Relaxed structures: HfO2

Films of HfO2 with (001) faces were cut to different thicknesses. Each has the bulk's composition, and bare surfaces. The in-plane lattice was held at the bulk's, and all atoms relaxed.

The (001) surface of HfO2 (P42/mnm), 4.8 Å film, relaxed in PBEsol (Quantum ESPRESSO):
9
Lattice="4.8251 0 0 0 4.8251 0 0 0 16.1982" pbc="T T F"
O 3.812 1.013 6.558
Hf 2.413 2.413 6.624
O 1.013 3.812 6.558
Hf 0 0 8.099
O 1.489 1.489 8.099
O 3.336 3.336 8.099
O 3.812 1.013 9.64
Hf 2.413 2.413 9.574
O 1.013 3.812 9.64

The (001) surface of HfO2 (P42/mnm), 4.8 Å film, relaxed in PBE (CP2K):
9
Lattice="4.8197 0 0 0 4.8197 0 0 0 16.1982" pbc="T T F"
O 3.801 1.018 6.564
Hf 2.41 2.41 6.617
O 1.018 3.801 6.564
Hf 0 0 8.099
O 1.487 1.487 8.099
O 3.332 3.332 8.099
O 3.801 1.018 9.635
Hf 2.41 2.41 9.581
O 1.018 3.801 9.635

The (001) surface of HfO2 (P42/mnm), 6.4 Å film, relaxed in PBEsol (Quantum ESPRESSO):
12
Lattice="4.8251 0 0 0 4.8251 0 0 0 17.7973" pbc="T T F"
O 3.786 1.039 6.423
O 1.039 3.786 6.423
Hf 2.413 2.413 6.873
Hf 0 0 7.735
O 1.436 1.436 8.212
O 3.389 3.389 8.212
O 3.849 0.976 9.585
O 0.976 3.849 9.585
Hf 2.413 2.413 10.063
Hf 0 0 10.924
O 1.373 1.373 11.374
O 3.452 3.452 11.374

The (001) surface of HfO2 (P42/mnm), 6.4 Å film, relaxed in PBE (CP2K):
12
Lattice="4.8197 0 0 0 4.8197 0 0 0 17.7973" pbc="T T F"
O 3.784 1.036 6.425
O 1.036 3.784 6.425
Hf 2.41 2.41 6.86
Hf 0 0 7.719
O 1.436 1.436 8.188
O 3.383 3.383 8.188
O 3.846 0.974 9.61
O 0.974 3.846 9.61
Hf 2.41 2.41 10.078
Hf 0 0 10.937
O 1.374 1.374 11.372
O 3.446 3.446 11.372

The (001) surface of HfO2 (P42/mnm), 8.0 Å film, relaxed in PBEsol (Quantum ESPRESSO):
15
Lattice="4.8251 0 0 0 4.8251 0 0 0 19.3964" pbc="T T F"
O 3.813 1.012 6.508
O 1.012 3.813 6.508
Hf 2.413 2.413 6.681
Hf 0 0 7.954
O 1.475 1.475 8.1
O 3.35 3.35 8.1
O 3.885 0.94 9.698
Hf 2.413 2.413 9.698
O 0.94 3.885 9.698
O 1.475 1.475 11.297
O 3.35 3.35 11.297
Hf 0 0 11.442
Hf 2.413 2.413 12.716
O 3.813 1.012 12.889
O 1.012 3.813 12.889

The (001) surface of HfO2 (P42/mnm), 8.0 Å film, relaxed in PBE (CP2K):
15
Lattice="4.8197 0 0 0 4.8197 0 0 0 19.3964" pbc="T T F"
O 3.805 1.015 6.514
O 1.015 3.805 6.514
Hf 2.41 2.41 6.675
Hf 0 0 7.949
O 1.477 1.477 8.096
O 3.343 3.343 8.096
O 3.879 0.94 9.698
Hf 2.41 2.41 9.698
O 0.94 3.879 9.698
O 1.477 1.477 11.301
O 3.343 3.343 11.301
Hf 0 0 11.447
Hf 2.41 2.41 12.722
O 3.805 1.015 12.882
O 1.015 3.805 12.882
